Relaxed structures: CdZnSn2O6

The Cd and Sn atoms of CdZnSn2O6 were arranged in different patterns on the sites that they share. All patterns used one cell of 20 atoms with 6 of these sites, and the atoms and the lattice relaxed.

CdZnSn2O6 (R3), R3 order with 46% unlike pairs, relaxed in PBEsol:
{"group": "R3", "cell": {"a": 5.406, "c": 14.39}, "sites": [["Cd", "3a", 0, 0, 0.6298], ["O", "9b", 0.0007, 0.6906, 0.7549], ["O", "9b", 0.0632, 0.359, 0.9147], ["Sn", "3a", 0, 0, 0.1502], ["Sn", "3a", 0, 0, 0.847], ["Zn", "3a", 0, 0, 0.3642]]}

CdZnSn2O6 (R3), R3 order with 100% unlike pairs, relaxed in PBEsol:
{"group": "R3", "cell": {"a": 5.405, "c": 14.094}, "sites": [["Cd", "3a", 0, 0, 0.8758], ["O", "9b", 0.0158, 0.6503, 0.409], ["O", "9b", 0.0252, 0.4001, 0.913], ["Sn", "3a", 0, 0, 0.1458], ["Sn", "3a", 0, 0, 0.6506], ["Zn", "3a", 0, 0, 0.3619]]}

CdZnSn2O6 (R3), R3 order with 54% unlike pairs, relaxed in PBEsol:
{"group": "R3", "cell": {"a": 5.42, "c": 28.953}, "sites": [["Cd", "3a", 0, 0, 0.8231], ["Cd", "3a", 0, 0, 0.9291], ["O", "9b", 0.0143, 0.3389, 0.5421], ["O", "9b", 0.017, 0.7119, 0.1191], ["O", "9b", 0.0447, 0.3658, 0.0398], ["O", "9b", 0.0607, 0.6923, 0.2933], ["Sn", "3a", 0, 0, 0.0744], ["Sn", "3a", 0, 0, 0.3203], ["Sn", "3a", 0, 0, 0.4264], ["Sn", "3a", 0, 0, 0.5735], ["Zn", "3a", 0, 0, 0.1911], ["Zn", "3a", 0, 0, 0.6789]]}

CdZnSn2O6 (R3), R3 order with 50% unlike pairs, relaxed in PBEsol:
{"group": "R3", "cell": {"a": 5.437, "c": 28.598}, "sites": [["Cd", "3a", 0, 0, 0.0677], ["Cd", "3a", 0, 0, 0.8131], ["O", "9b", 0.0072, 0.6918, 0.6238], ["O", "9b", 0.0214, 0.6309, 0.7931], ["O", "9b", 0.0243, 0.3532, 0.5461], ["O", "9b", 0.0272, 0.2928, 0.3726], ["Sn", "3a", 0, 0, 0.3222], ["Sn", "3a", 0, 0, 0.4291], ["Sn", "3a", 0, 0, 0.5748], ["Sn", "3a", 0, 0, 0.9217], ["Zn", "3a", 0, 0, 0.174], ["Zn", "3a", 0, 0, 0.6905]]}
